Relaxed structures from a DFT study of interstitial O in BN (P63/mmc)

They can include metastable forms and reference structures, such as a clean host or a free molecule. Learned potentials proposed many of the starting structures, and made any amorphous part.

A periodic cell (B48N48O, charge -2), relaxed in HSE06:
97
Lattice="3.7508 -6.4965 6.5286 -7.5016 0 6.5286 -5.001 -8.662 0" pbc="T T T"
B -1.186 -0.694 1.086
B -2.48 -2.867 1.52
B -3.742 -9.397 1.609
N -6.237 -7.916 1.563
N -3.739 -7.942 1.606
B -5 -7.217 1.614
B -2.492 -7.224 1.627
N -2.484 -5.777 1.642
B -1.228 -5.05 1.649
B -3.734 -5.048 1.642
N -3.732 -3.607 1.611
N -1.233 -3.61 1.577
B 0.023 -2.878 1.601
N 0.035 -1.456 1.559
N -4.985 -5.766 1.668
N 0.013 -7.227 4.731
B -1.233 -7.946 4.839
N -4.982 -11.567 4.939
N -2.489 -11.566 4.933
B -7.494 -10.097 4.916
B -4.986 -10.117 4.93
B -2.49 -10.123 4.912
N -8.744 -9.374 4.902
N -6.235 -9.385 4.935
N -3.737 -9.388 4.93
N -1.242 -9.391 4.855
B -8.732 -7.931 4.905
B -6.232 -7.938 4.934
B -3.738 -7.94 4.93
N -7.479 -7.21 4.933
N -4.985 -7.21 4.935
N -2.486 -7.219 4.906
B -7.487 -5.763 4.939
B -4.996 -5.76 4.946
B -2.491 -5.772 4.91
B 0.02 -5.782 4.861
N -1.24 -5.056 4.901
N -3.742 -5.043 4.93
B -3.751 -3.594 4.929
B -1.238 -3.611 4.923
N -5.001 -2.871 4.937
N -2.49 -2.881 4.919
B -5.02 -1.42 4.902
B -3.728 -12.32 4.955
N 1.271 -5.1 4.972
N -6.245 -5.029 4.955
B -6.272 -3.567 4.969
O 2.768 -7.067 6.073
N 1.265 -7.942 7.918
B -3.726 -13.717 8.127
N -1.23 -7.944 8.149
B 0.032 -7.231 8.051
N 0.015 -5.778 8.101
N -6.237 -12.274 8.182
N -3.739 -12.265 8.198
B -7.49 -11.554 8.176
B -4.987 -11.544 8.21
B -2.487 -11.545 8.191
N -9.983 -10.11 8.183
N -7.489 -10.111 8.171
N -2.484 -10.105 8.191
B -8.738 -9.388 8.175
B -1.233 -9.383 8.158
N -8.741 -7.944 8.17
B -1.236 -5.064 8.179
N -6.232 -3.613 8.206
N -3.736 -3.612 8.189
B -4.986 -2.892 8.194
N -4.988 -10.104 8.266
B -6.241 -9.371 8.272
B -3.731 -9.367 8.289
B -7.48 -7.229 8.277
B -2.491 -7.235 8.281
N -7.486 -5.777 8.266
N -2.485 -5.78 8.261
B -6.218 -5.059 8.296
B -3.749 -5.063 8.293
N -6.254 -7.95 8.405
N -3.718 -7.95 8.407
N -4.984 -5.761 8.408
B -4.977 -7.216 8.867
N -5.011 -7.233 10.509
B -6.244 -7.945 11.03
N -6.244 -9.38 11.263
B -7.482 -14.428 11.404
N -8.735 -13.733 11.405
N -6.223 -13.704 11.418
B -8.742 -12.306 11.429
B -6.233 -12.265 11.419
N -7.489 -11.555 11.416
N -4.986 -11.54 11.437
B -7.489 -10.109 11.363
B -4.987 -10.09 11.398
N -2.503 -7.197 11.405
N -3.772 -9.346 11.511
B -3.881 -7.833 11.481
B -4.972 -5.95 11.477

A periodic cell (B48N48O, charge -1, net moment 1 μB), relaxed in DD-RSH-CAM:
97
Lattice="3.7508 -6.4965 6.5286 -7.5016 0 6.5286 -5.001 -8.662 0" pbc="T T T"
B -3.748 -9.367 1.619
N -6.251 -7.926 1.609
N -3.748 -7.926 1.598
B -4.996 -7.206 1.62
B -2.495 -7.207 1.617
N -4.997 -5.762 1.618
N -2.496 -5.761 1.61
B -3.745 -5.041 1.627
B -1.24 -5.044 1.609
N -1.246 -3.597 1.617
B -2.494 -2.875 1.635
B 0.006 -2.875 1.622
N -2.495 -1.43 1.635
N 0.002 -1.429 1.616
B -1.246 -0.707 1.617
N -3.744 -3.597 1.651
N -5.028 -7.189 4.553
B -6.253 -7.923 4.705
B -5.004 -5.761 4.706
N -6.243 -9.37 4.815
B -8.747 -7.93 4.85
N -7.506 -7.205 4.772
B -7.498 -5.762 4.803
N -6.252 -5.034 4.779
N -3.745 -5.044 4.811
B -3.741 -12.262 4.893
N -4.991 -11.543 4.872
N -2.492 -11.54 4.905
B -7.486 -10.094 4.857
B -4.981 -10.092 4.872
B -2.507 -10.086 4.925
N -8.742 -9.374 4.87
N -3.747 -9.381 4.936
N -1.244 -9.372 4.934
B -1.257 -7.921 4.915
N -2.487 -7.2 4.919
N 0.01 -7.207 4.898
B -2.489 -5.776 4.862
B 0.01 -5.766 4.887
N -1.237 -5.042 4.865
N 1.262 -5.045 4.901
B -6.245 -3.597 4.858
B -3.74 -3.606 4.857
B -1.237 -3.602 4.865
N -4.991 -2.878 4.875
N -2.49 -2.879 4.872
B -4.99 -1.435 4.892
B -3.808 -7.89 5.144
O -4.361 -7.544 6.525
B -4.932 -7.241 7.912
N -6.252 -7.934 8.12
B -7.483 -7.213 8.132
N -7.496 -5.762 8.121
N -4.994 -5.752 8.137
B -6.233 -5.048 8.14
B -3.75 -13.7 8.16
N -6.251 -12.256 8.182
N -3.749 -12.257 8.175
B -7.503 -11.532 8.19
B -5 -11.529 8.192
B -2.495 -11.539 8.192
N -10.002 -10.089 8.156
N -7.502 -10.092 8.184
N -4.995 -10.091 8.232
B -8.75 -9.368 8.164
B -6.25 -9.358 8.181
B -1.242 -9.373 8.247
N -8.749 -7.927 8.15
B 0.006 -7.205 8.203
N -2.498 -5.764 8.246
N 0.002 -5.761 8.183
B -3.759 -5.042 8.194
B -1.254 -5.04 8.199
N -6.248 -3.594 8.159
N -3.749 -3.591 8.191
B -4.999 -2.872 8.169
N -2.488 -10.101 8.27
B -3.736 -9.375 8.34
N -1.235 -7.93 8.28
B -2.488 -7.212 8.349
N -3.713 -7.948 8.495
B -7.494 -14.427 11.437
N -8.742 -13.705 11.441
N -6.245 -13.704 11.419
B -8.746 -12.26 11.437
B -6.246 -12.26 11.419
N -7.494 -11.538 11.439
N -4.996 -11.537 11.4
B -7.5 -10.091 11.446
B -4.995 -10.093 11.424
N -6.244 -9.373 11.442
N -3.744 -9.373 11.433
B -6.244 -7.928 11.435
B -3.744 -7.929 11.432
N -2.489 -7.209 11.444
B -4.992 -5.767 11.437
N -4.992 -7.209 11.456

A periodic cell (B48N48O, charge -1, net moment 1 μB), relaxed in r2SCAN+rVV10 with forces of up to 0.11 eV/Å left:
97
Lattice="3.7508 -6.4965 6.5286 -7.5016 0 6.5286 -5.001 -8.662 0" pbc="T T T"
B -3.747 -9.368 1.615
N -6.25 -7.927 1.589
N -3.749 -7.927 1.585
B -4.996 -7.205 1.6
B -2.496 -7.208 1.608
N -4.997 -5.761 1.599
N -2.497 -5.762 1.595
B -3.744 -5.041 1.613
B -1.24 -5.044 1.597
N -3.746 -3.596 1.645
N -1.246 -3.596 1.609
B -2.495 -2.876 1.627
B 0.007 -2.875 1.621
N -2.497 -1.431 1.626
N 0.002 -1.429 1.609
B -1.247 -0.709 1.603
N -5.02 -7.195 4.505
B -6.252 -7.925 4.676
N -7.505 -7.207 4.743
B -5.002 -5.762 4.676
N -6.243 -9.368 4.801
B -8.747 -7.931 4.846
B -7.497 -5.763 4.786
B -2.489 -5.777 4.845
N -6.249 -5.035 4.756
N -3.746 -5.045 4.787
N -1.238 -5.041 4.848
B -3.741 -12.261 4.894
N -4.992 -11.542 4.866
N -2.492 -11.539 4.914
B -7.486 -10.094 4.855
B -4.981 -10.091 4.871
B -2.508 -10.084 4.939
N -8.743 -9.374 4.873
B -1.257 -7.922 4.917
N -2.486 -7.201 4.911
N 0.01 -7.208 4.894
B 0.009 -5.767 4.88
N 1.261 -5.044 4.901
B -6.244 -3.598 4.861
B -3.741 -3.607 4.852
B -1.24 -3.601 4.855
N -4.992 -2.878 4.881
N -2.492 -2.877 4.87
B -4.991 -1.435 4.905
N -3.748 -9.38 4.95
N -1.243 -9.373 4.951
B -3.811 -7.885 5.158
O -4.357 -7.516 6.521
B -4.929 -7.24 7.901
B -3.749 -13.701 8.143
N -8.749 -7.927 8.148
N -6.252 -7.936 8.113
B -7.482 -7.213 8.125
N -7.497 -5.762 8.11
B -6.233 -5.049 8.145
N -6.248 -12.258 8.183
N -3.749 -12.258 8.163
B -7.501 -11.534 8.203
B -4.999 -11.529 8.188
B -2.496 -11.539 8.182
N -10.001 -10.09 8.163
N -7.502 -10.094 8.194
N -4.993 -10.09 8.239
B -8.749 -9.368 8.17
B -6.25 -9.358 8.184
B 0.006 -7.204 8.204
N -4.994 -5.752 8.155
N 0.002 -5.761 8.177
B -3.76 -5.043 8.216
B -1.254 -5.042 8.204
N -6.249 -3.595 8.169
N -3.748 -3.592 8.214
B -4.999 -2.873 8.183
N -2.49 -10.102 8.283
B -1.243 -9.372 8.256
N -1.235 -7.928 8.302
N -2.497 -5.766 8.27
B -3.738 -9.376 8.357
B -2.489 -7.212 8.375
N -3.721 -7.945 8.53
N -6.244 -13.704 11.427
B -8.747 -12.26 11.448
B -6.246 -12.26 11.427
N -4.994 -11.539 11.401
B -4.995 -10.095 11.435
N -3.743 -9.375 11.448
B -6.244 -7.928 11.441
B -4.993 -5.767 11.444
B -7.494 -14.427 11.452
N -8.742 -13.706 11.454
N -7.494 -11.539 11.452
B -7.5 -10.091 11.46
N -6.243 -9.373 11.453
B -3.744 -7.93 11.451
N -4.991 -7.209 11.468
N -2.49 -7.209 11.462
